Monoclinic GaAlTe3 from first principles

This crystal was derived from GaAlSe3 (C2/m; itself made from Al2O3 by substitution) by replacing Se by Te.

We optimised the atoms and lattice with plane-wave PBE in GPAW, keeping the symmetry. For comparison we relaxed it with the machine-learned potential SevenNet-0.

Computing times, on virtual CPUs of a shared server
Method | k-points | One run
PBE (GPAW) | 9×5×9 | 2.9 min on 8 CPUs
SevenNet-0 | n/a | under 1 s on 1 CPU
One run is the wall time to compute the 10-atom cell from scratch, at fixed geometry with those k-points, plus any analysis of its bands, orbitals and charges, which differs between methods.

A machine-learned potential finds that this structure, once disturbed, distorts and gains at least 14 meV per atom. The density of states is a broadened average over interpolated bands, and can be 20% or more from the value at the Fermi level itself. The orbitals' densities at the program's own Fermi level add up to more than the PBE density of states. Two such values in three are over 10% too low, and some by half.

The crystal is monoclinic (C2/m). Its primitive cell in fractional coordinates:
a, b, c = 4.199, 8.138, 9.142 Å; α, β, γ = 102.68°, 103.28°, 90°
Al 0.6659 0.3181 0.3317
Al 0.3341 0.6819 0.6683
Ga 0.9125 0.1861 0.8251
Ga 0.0875 0.8139 0.1749
Te 0.8125 0.8892 0.625
Te 0.1875 0.1108 0.375
Te 0.497 0.7417 0.9941
Te 0.503 0.2583 0.0059
Te 0.1699 0.5607 0.3398
Te 0.8301 0.4393 0.6602

At 0 K, SevenNet-0 finds no imaginary vibration in a supercell of 80 atoms.

Method | Formation energy (eV/atom) | Volume per atom (Å³) | Bulk modulus (GPa) | Density of states at E_F (states/eV per atom)
PBE | −0.285 | 29.62 | n/a | 0.12
SevenNet-0 | −0.312 | 30.02 | 35 | n/a

It has no band gap in PBE, and the states at the Fermi level are mainly Te p.